Relaxed structures: Co2PtPdSi4

One point defect at a time was put into Co2PtPdSi4: Co vacancy (next to 2 Co, 2 Pt and 6 Si); Pt-on-Co antisite (next to 2 Co, 2 Pd and 6 Si); Si-on-Pd antisite. The perfect cell has 32 atoms. Its lattice was held, and the atoms relaxed.

A neutral Co vacancy (next to 2 Co, 2 Pt and 6 Si) in Co2PtPdSi4 (Pm), 32-atom cell, relaxed in PBEsol:
31
Lattice="-5.2043 0 5.8209 5.2854 0 5.8982 5.2449 6.7791 0.0387" pbc="T T T"
Co 2.594 1.706 1.804
Co 2.597 5.049 1.775
Si 1.126 0 2.489
Si 1.117 3.399 2.463
Si -1.141 1.645 3.387
Si 4.159 1.698 3.422
Si 4.104 5.134 3.426
Co 2.695 0 4.089
Co 2.673 3.47 4.1
Pt -0.013 0 4.68
Pt 0.043 3.367 4.67
Pt 5.288 3.412 4.708
Si -3.443 1.657 5.368
Si 1.857 1.71 5.381
Si 1.802 5.123 5.406
Si 7.102 5.069 5.419
Si -1.75 3.362 6.309
Si 3.495 3.417 6.348
Si -1.705 0 6.399
Si 3.468 0 6.36
Pd 0.046 1.665 7.021
Pd 0.009 5.087 7.021
Pd 5.254 1.692 7.059
Pd 5.291 5.114 7.06
Co 2.637 1.73 7.634
Co 2.634 5.073 7.664
Si 1.157 3.38 8.323
Si 1.341 0 8.418
Si 4.2 5.081 9.282
Co 2.713 3.309 9.96
Pt 0.163 0 10.552

A neutral Pt-on-Co antisite (next to 2 Co, 2 Pd and 6 Si) in Co2PtPdSi4 (Pm), 32-atom cell, relaxed in PBEsol:
32
Lattice="-5.2043 0 5.8209 5.2854 0 5.8982 5.2449 6.7791 0.0387" pbc="T T T"
Co 2.59 1.687 1.808
Pt 2.612 5.084 1.85
Si 1.069 3.312 2.505
Si 6.388 6.777 2.506
Si -1.106 1.688 3.37
Si 4.139 1.701 3.408
Si 4.264 5.084 3.513
Co 2.686 0.011 4.094
Co 2.684 3.399 4.114
Co 2.684 6.769 4.114
Pt 0.059 0.05 4.699
Pt 5.304 3.34 4.737
Pt 0.056 3.386 4.685
Si 7.037 5.084 5.342
Si -3.4 1.676 5.364
Si 1.845 1.714 5.403
Si 1.848 5.084 5.416
Si 3.498 0.074 6.306
Si -1.747 3.315 6.267
Si 3.489 3.394 6.379
Si 3.489 6.775 6.379
Pd 0.021 1.718 7.007
Pd 5.265 1.672 7.046
Pd 0.063 5.084 7.015
Pd 5.251 5.084 7.041
Co 2.63 1.703 7.668
Co 2.646 5.084 7.682
Si 1.184 3.392 8.327
Si 1.109 0.077 8.365
Si 4.204 5.084 9.279
Co 2.726 3.379 9.953
Pt 0.097 0.003 10.544

A neutral Si-on-Pd antisite in Co2PtPdSi4 (Pm), 32-atom cell, relaxed in PBEsol:
32
Lattice="-5.2043 0 5.8209 5.2854 0 5.8982 5.2449 6.7791 0.0387" pbc="T T T"
Co 2.597 1.687 1.82
Co 2.726 5.084 1.758
Si 1.115 0.047 2.485
Si 1.164 3.423 2.455
Si -1.051 1.714 3.387
Si 4.193 1.676 3.425
Si 4.095 5.084 3.511
Co -2.566 0.056 4.047
Co 2.693 0.038 4.093
Co 2.679 3.333 4.086
Pt 5.301 3.399 4.735
Pt 0.049 3.462 4.736
Pt 5.301 6.769 4.735
Si 1.911 5.084 5.334
Si -3.441 1.684 5.377
Si 1.804 1.706 5.416
Si 7.121 5.084 5.42
Si 3.45 0.062 6.347
Si -1.794 3.328 6.308
Si 3.475 3.391 6.38
Si 3.475 6.777 6.38
Pd 0.014 1.655 7.021
Si 0.028 5.084 7.049
Pd 5.293 5.084 7.048
Pd 5.259 1.735 7.059
Co 2.57 5.084 7.616
Co 2.637 1.702 7.68
Si 1.155 3.343 8.345
Si 6.45 6.746 8.353
Si 4.157 5.084 9.233
Co 2.734 3.352 9.952
Pt 5.334 6.706 10.635
